Relaxed structures: Rb2RhCo2S4

Films of Rb2RhCo2S4 with (110) faces were cut to different thicknesses. Each has the bulk's composition, and bare surfaces. Indices refer to the conventional cell of the ordered crystal (Fmmm). The in-plane lattice was held at the bulk's, and all atoms relaxed.

Rb2RhCo2S4 (Fmmm), spin-polarized, relaxed in PBEsol:
{"group": "Fmmm", "cell": {"a": 5.642, "b": 9.997, "c": 13.955}, "sites": [["Co", "8e", 0.25, 0.25, 0], ["Rb", "8i", 0, 0, 0.3414], ["Rh", "4a", 0, 0, 0], ["S", "16m", 0, 0.1748, 0.1071]]}

The (110) surface of Rb2RhCo2S4 (Fmmm), 4.9 Å film, spin-polarized, relaxed in r2SCAN:
18
Lattice="5.8189 0 0 0 14.0406 0 0 0 17.1748" pbc="T T F"
Co 1.776 0 5.858
Rb 5.285 4.155 7.011
Rb 5.285 9.886 7.011
S 1.949 1.626 7.186
S 1.949 12.415 7.186
Co 0.536 0 8.021
Rh 3.439 0 8.072
S 2.422 5.515 8.317
S 2.422 8.526 8.317
S 5 1.506 8.858
S 5 12.535 8.858
Rh 3.982 7.02 9.102
Co 1.067 7.02 9.154
S 5.473 5.395 9.989
S 5.473 8.646 9.989
Rb 2.136 2.865 10.164
Rb 2.136 11.175 10.164
Co 5.646 7.02 11.317

The (110) surface of Rb2RhCo2S4 (Fmmm), 4.9 Å film, spin-polarized, relaxed in PBEsol:
18
Lattice="5.7398 0 0 0 13.9566 0 0 0 17.1748" pbc="T T F"
Co 1.822 0 5.968
Rb 5.16 4.072 7.022
Rb 5.16 9.885 7.022
S 1.983 1.623 7.251
S 1.983 12.334 7.251
Co 0.608 0 8.065
Rh 3.445 0 8.111
S 2.315 5.513 8.246
S 2.315 8.444 8.246
S 5.006 1.465 8.929
S 5.006 12.491 8.929
Co 0.973 6.978 9.11
Rh 3.875 6.978 9.064
S 5.337 5.355 9.923
S 5.337 8.601 9.923
Rb 2.16 2.906 10.153
Rb 2.16 11.05 10.153
Co 5.499 6.978 11.206

The (110) surface of Rb2RhCo2S4 (Fmmm), 7.4 Å film, spin-polarized, relaxed in r2SCAN:
27
Lattice="5.8189 0 0 0 14.0406 0 0 0 19.6315" pbc="T T F"
S 2.856 5.483 6.57
S 2.856 8.558 6.57
Rb 4.584 2.698 7.235
Rb 4.584 11.342 7.235
Co 1.519 7.02 7.328
Rh 4.392 7.02 7.332
Co 1.476 0 7.596
S 0.113 5.52 8.192
S 0.113 8.521 8.192
S 1.491 1.608 8.974
S 1.491 12.432 8.974
Co 0.098 0 9.816
Rh 3.008 0 9.816
Rb 3.008 4.814 9.816
Co 0.098 7.02 9.816
Rb 3.008 9.226 9.816
S 4.524 1.608 10.658
S 4.524 12.432 10.658
S 0.084 5.52 11.44
S 0.084 8.521 11.44
Co 4.539 0 12.035
Rh 1.623 7.02 12.299
Co 4.497 7.02 12.304
Rb 1.432 2.698 12.396
Rb 1.432 11.342 12.396
S 3.159 5.483 13.062
S 3.159 8.558 13.062

The (110) surface of Rb2RhCo2S4 (Fmmm), 7.4 Å film, spin-polarized, relaxed in PBEsol:
27
Lattice="5.7398 0 0 0 13.9566 0 0 0 19.6315" pbc="T T F"
S 2.88 5.452 6.644
S 2.88 8.505 6.644
Rb 4.486 2.586 7.294
Rb 4.486 11.371 7.294
Co 1.596 6.978 7.453
Rh 4.35 6.978 7.529
Co 1.451 0 7.638
S 0.186 5.487 8.222
S 0.186 8.47 8.222
S 1.457 1.578 8.972
S 1.457 12.379 8.972
Co 0.097 0 9.816
Rh 2.967 0 9.816
Rb 2.967 4.77 9.816
Co 0.097 6.978 9.816
Rb 2.967 9.186 9.816
S 4.477 1.578 10.659
S 4.477 12.379 10.659
S 0.008 5.487 11.41
S 0.008 8.47 11.41
Co 4.483 0 11.993
Rh 1.584 6.978 12.102
Co 4.338 6.978 12.178
Rb 1.448 2.586 12.337
Rb 1.448 11.371 12.337
S 3.054 5.452 12.987
S 3.054 8.505 12.987

The (110) surface of Rb2RhCo2S4 (Fmmm), 9.8 Å film, spin-polarized, relaxed in r2SCAN:
36
Lattice="5.8189 0 0 0 14.0406 0 0 0 22.0882" pbc="T T F"
S 2.771 5.499 6.889
S 2.771 8.542 6.889
Rb 4.652 2.822 7.111
Rb 4.652 11.219 7.111
Co 1.585 0 7.184
Co 1.435 7.02 7.672
Rh 4.32 7.02 7.657
S 0.036 5.519 8.545
S 0.036 8.521 8.545
S 1.587 1.619 8.551
S 1.587 12.422 8.551
Co 0.218 0 9.387
Rh 3.111 0 9.383
Rb 2.974 4.805 10.09
Rb 2.974 9.236 10.09
Co 0.014 7.02 10.17
S 4.641 1.477 10.275
S 4.641 12.563 10.275
S 5.788 5.543 11.813
S 5.788 8.498 11.813
Co 4.596 0 11.919
Rb 1.636 2.215 11.998
Rb 1.636 11.825 11.998
Rh 1.499 7.02 12.705
Co 4.392 7.02 12.701
S 4.574 1.501 13.543
S 3.023 5.401 13.537
S 3.023 8.639 13.537
S 4.574 12.539 13.543
Rh 0.29 0 14.431
Co 3.176 0 14.417
Co 3.025 7.02 14.904
Rb 5.777 4.198 14.977
Rb 5.777 9.842 14.977
S 1.839 1.522 15.199
S 1.839 12.519 15.199

The (110) surface of Rb2RhCo2S4 (Fmmm), 9.8 Å film, spin-polarized, relaxed in PBEsol:
36
Lattice="5.7398 0 0 0 13.9566 0 0 0 22.0882" pbc="T T F"
S 2.725 5.491 6.963
S 2.725 8.466 6.963
Co 1.538 0 7.222
Rb 4.526 2.78 7.179
Rb 4.526 11.176 7.179
Co 1.41 6.978 7.789
Rh 4.255 6.978 7.765
S 1.529 1.587 8.562
S 0.043 5.469 8.596
S 0.043 8.488 8.596
S 1.529 12.37 8.562
Co 0.191 0 9.41
Rh 3.031 0 9.403
Rb 2.935 4.827 10.143
Rb 2.935 9.13 10.143
Co 0.022 6.978 10.197
S 4.558 1.47 10.28
S 4.558 12.487 10.28
S 5.729 5.509 11.808
S 5.729 8.448 11.808
Co 4.525 0 11.891
Rb 1.612 2.152 11.946
Rb 1.612 11.805 11.946
Rh 1.516 6.978 12.685
Co 4.356 6.978 12.678
S 4.504 1.509 13.492
S 3.019 5.392 13.527
S 3.019 8.565 13.527
S 4.504 12.447 13.492
Rh 0.292 0 14.323
Co 3.137 0 14.299
Rb 0.021 4.198 14.909
Co 3.01 6.978 14.866
Rb 0.021 9.759 14.909
S 1.823 1.487 15.125
S 1.823 12.469 15.125
